Computed properties of Lu4NbV3Si4 (I-42m)

Lu4NbV3Si4 was derived from ScNbSi (P4/nmm) by replacing 75% of the Nb by V in an ordered pattern, then replacing Sc by Lu.

We optimised the atoms and lattice with plane-wave r2SCAN in our DFT code, keeping the symmetry. For comparison we relaxed it with PBEsol (our DFT code) and the machine-learned potential SevenNet-l3i5.

Computing times, on virtual CPUs of a shared AMD EPYC server
Method | k-points | One run
r2SCAN (our DFT code) | 6×6×6 | 2.1 min on 2 CPUs
PBEsol (our DFT code) | 6×6×6 | 2 min on 1 CPU
r2SCAN (our DFT code, second run) | 6×6×6 | 93 s on 2 CPUs
SevenNet-l3i5 | n/a | under 1 s on 1 CPU
PBEsol+DMFT (w2dynamics) | 6×6×6 | not given
One run is the wall time to compute the 12-atom cell from scratch, at fixed geometry with those k-points, plus any analysis of its bands, orbitals and charges, which differs between methods. DMFT's k-points and times are for primitive cells, which can have fewer atoms, and one run covers its bands and all the iterations of its loop.

r2SCAN tends to overstate a metal's moments. The density of states is a broadened average over interpolated bands, and can be 20% or more from the value at the Fermi level itself. The spins were started parallel, and another order may lie lower.

data_Lu4NbV3Si4
_symmetry_space_group_name_H-M 'I-42m'
_symmetry_Int_Tables_number 121
_cell_length_a 5.434
_cell_length_b 5.434
_cell_length_c 14.882
_cell_angle_alpha 90
_cell_angle_beta 90
_cell_angle_gamma 90
loop_
_atom_site_label
_atom_site_fract_x
_atom_site_fract_y
_atom_site_fract_z
Si1 0.2561 0.2561 0.382
Lu1 0.252 0.252 0.1757
V1 0 0.5 0
V2 0 0 0
Nb1 0 0 0.5

Property | Method and value
Formation energy (eV/atom) | PBEsol gives −0.622, SevenNet-l3i5 gives −0.609
Spin moment per atom (μB) | PBEsol gives 0.13
Volume per atom (Å³) | PBEsol gives 17.76, SevenNet-l3i5 gives 18.80
Bulk modulus (GPa) | SevenNet-l3i5 gives 90
Density of states within 0.4 eV of E_F (states/eV per atom) | PBEsol gives 0.80
Highest phonon at Γ (cm⁻¹) | PBEsol gives 364, SevenNet-l3i5 gives 344

In VASP, PBEsol converged to another spin state. The hybrid HSE06 in our DFT code has no result, as its electronic state failed the program's own checks. Dynamical mean-field theory (PBEsol+DMFT in w2dynamics; U = 3 eV and J = 0.48 eV on Nb d; U = 4.9 eV and J = 0.64 eV on V d; no 4f states) describes the paramagnet at 600 K. Such results depend on U and J. The paramagnet is a Fermi liquid. It has a mass enhancement of 1.1 and no large unscreened d moment.

At 0 K, r2SCAN finds no imaginary vibration at the zone centre, though PBEsol finds almost no stiffness against one strain.